Crystal record: Cd2Zn2SeTe3 (P3m1)

Cd2Zn2SeTe3 was derived from Cd2Hg2SeTe3 (P3m1; itself made from CdTe by substitution) by replacing Hg by Zn.

Our DFT code relaxed the cell in r2SCAN, with our DFT code's soft PAW datasets, plane waves to 500 eV, Gaussian smearing of 0.02 eV. That geometry also served for the hybrid HSE06 (our DFT code).

Computing times, on virtual CPUs of a shared AMD EPYC server
Method | k-points | One run
r2SCAN (our DFT code) | 7×7×2 | 78 s on 1 CPU
TASK (GPAW) | 7×7×2 | not given
HSE06 (our DFT code) | 4×4×1 | 75 s on 1 CPU
sX-LDA (VASP) | 4×4×1 | not given
One run is the wall time to compute the 8-atom cell from scratch, at fixed geometry with those k-points, plus any analysis of its bands, orbitals and charges, which differs between methods.

Spin-orbit coupling is left out of the properties listed below, though the crystal holds Te. For the thermal conductivity, force constants were fitted to randomly displaced supercells, with k-meshes of their own, for the phonons' Boltzmann equation with three-phonon, four-phonon and isotope scattering. The crystal is perfect, ordered and at its 0 K volume, and conduction and scattering by electrons are left out. With r2SCAN or PBEsol, half of about 90 measured crystals came within a fifth and nine in ten within a factor of 2, not counting the softest and most anharmonic, for which no value is given. Heat that tunnels between modes is added, by Wigner's formula. A random alloy can conduct several times less than an ordered one, and tens of times less if its masses differ widely. A learned potential lacks long-range dipole forces, and is typically 10 to 25% from DFT.

data_Cd2Zn2SeTe3
_symmetry_space_group_name_H-M 'P3m1'
_symmetry_Int_Tables_number 156
_cell_length_a 4.385
_cell_length_b 4.385
_cell_length_c 14.566
_cell_angle_alpha 90
_cell_angle_beta 90
_cell_angle_gamma 120
loop_
_atom_site_label
_atom_site_fract_x
_atom_site_fract_y
_atom_site_fract_z
Se1 0.3333 0.6667 0.9368
Cd1 0.3333 0.6667 0.2424
Cd2 0 0 0.5145
Te1 0 0 0.1636
Te2 0.3333 0.6667 0.4351
Te3 0 0 0.7077
Zn1 0 0 0.9823
Zn2 0.3333 0.6667 0.7678

Property | Method and value
Band gap (eV) | r2SCAN gives 0.65, HSE06 gives 1.07
Formation energy (eV/atom) | r2SCAN gives −0.569
Volume per atom (Å³) | r2SCAN gives 30.32
Mean lattice thermal conductivity at 300 K (W/(m K)) | r2SCAN gives 2.37

In r2SCAN the gap is direct; the valence edge is mainly Te p. WC in the program GPAW disagrees on the band gap, giving 0.08 eV. Local-orbital PBEsol in the program GPAW disagrees on the band gap, giving 0.14 eV.

At 0 K, r2SCAN finds no imaginary vibration at the zone centre.